Crystal record: Ba4Cu2Au (P-1)

Ba4Cu2Au was derived from Ba4Au3 (C2/m) by replacing 66.7% of the Au by Cu in an ordered pattern, then rearranging the Au and Cu atoms into a pattern of space group P-1.

Method
Our DFT code relaxed the cell in r2SCAN, with our DFT code's soft PAW datasets, plane waves to 500 eV, Gaussian smearing of 0.1 eV. That geometry also served for the hybrid HSE06 (our DFT code). A copy was also relaxed with PBEsol (our DFT code).

Computing times, on virtual CPUs of a shared AMD EPYC server
Method | k-points | One run
r2SCAN (our DFT code) | 5×5×4 | 2.2 min on 2 CPUs
r2SCAN (GPAW) | 5×5×4 | not given
PBEsol (our DFT code) | 5×5×4 | 1.8 min on 2 CPUs
r2SCAN+D4 (our DFT code) | 5×5×4 | 1.8 min on 2 CPUs
HSE06 (our DFT code) | 5×5×4 | 94 s on 16 CPUs
One run is the wall time to compute the 14-atom cell from scratch, at fixed geometry with those k-points, plus any analysis of its bands, orbitals and charges, which differs between methods.

HSE06 tends to make a metal's bands too wide and its moments too large, so a GGA is often nearer to measurement. The density of states is a broadened average over interpolated bands, and can be 20% or more from the value at the Fermi level itself. The k-mesh alone can make changes of about 3% in the density of states, so its trend here is hardly resolved.

Structure
The crystal is triclinic, P-1 (No. 2), with a = 8.061 Å, b = 8.264 Å, c = 9.721 Å, α = 107.5°, β = 105.5°, γ = 106.9°. Its sites are Ba 2i (0.337, 0.026, 0.813), 2i (0.157, 0.468, 0.682), 2i (0.258, 0.458, 0.146), 2i (0.249, 0.046, 0.357); Cu 1a (0, 0, 0), 1h (1/2, 1/2, 1/2), 2i (0.684, 0.312, 0.502); Au 2i (0.194, 0.795, 0.006).

Properties
Property | r2SCAN | HSE06 | PBEsol
Formation energy (eV/atom) | −0.185 | n/a | −0.140
Volume per atom (Å³) | 38.90 | n/a | 36.40
Density of states within 0.4 eV of E_F (states/eV per atom) | 0.80 | 0.68 | 0.82

It has no band gap in r2SCAN. It has none in HSE06 either. The machine-learned potential SevenNet-l3i5 has no result, as it relaxes the crystal to another structure.